Relaxed structures: InGaP2

Films of InGaP2 with (100) faces were cut to different thicknesses. Each has the bulk's composition, and bare surfaces. Indices refer to the conventional cell of the ordered crystal (Pmn21). The in-plane lattice was held at the bulk's, and all atoms relaxed.

InGaP2 (Pmn21), relaxed in PBEsol (VASP):
{"group": "Pmn2_1", "cell": {"a": 3.982, "b": 6.942, "c": 6.54}, "sites": [["Ga", "2a", 0, 0.0778, 0.5], ["In", "2a", 0, 0.4105, 0.0003], ["P", "2a", 0, 0.0667, 0.1348], ["P", "2a", 0, 0.3979, 0.6148]]}

The (100) surface of InGaP2 (Pmn21), 4.0 Å film, relaxed in PBEsol (VASP):
8
Lattice="6.9416 0 0 0 6.5405 0 0 0 14.991" pbc="T T F"
P 2.732 4.104 6.203
P 0.554 1.034 6.404
Ga 0.844 3.192 7.161
In 2.601 6.386 7.185
In 4.341 3.116 7.806
Ga 6.097 6.463 7.83
P 6.388 4.305 8.587
P 4.21 0.833 8.788

The (100) surface of InGaP2 (Pmn21), 6.0 Å film, relaxed in PBEsol (VASP):
12
Lattice="6.9416 0 0 0 6.5405 0 0 0 16.982" pbc="T T F"
P 2.92 3.987 6.217
P 0.322 0.97 6.39
In 2.517 6.381 6.771
Ga 0.903 3.133 6.93
Ga 6.453 0.181 8.491
P 4.142 0.82 8.491
In 4.005 3.391 8.491
P 6.458 4.274 8.491
Ga 0.903 3.133 10.052
In 2.517 6.381 10.211
P 0.322 0.97 10.592
P 2.92 3.987 10.764

The (100) surface of InGaP2 (Pmn21), 8.0 Å film, relaxed in PBEsol (VASP):
16
Lattice="6.9416 0 0 0 6.5405 0 0 0 18.9729" pbc="T T F"
P 2.883 3.982 6.162
P 0.384 0.959 6.452
In 2.538 6.332 6.895
Ga 0.937 3.114 7.032
In 4.065 3.344 8.323
Ga 6.43 0.114 8.456
P 4.163 0.802 8.528
P 6.463 4.246 8.506
P 2.778 4.072 10.445
P 0.478 0.976 10.467
Ga 0.512 3.384 10.517
In 2.877 0.073 10.65
Ga 6.004 6.384 11.941
In 4.404 3.062 12.078
P 6.557 4.229 12.521
P 4.059 0.712 12.81
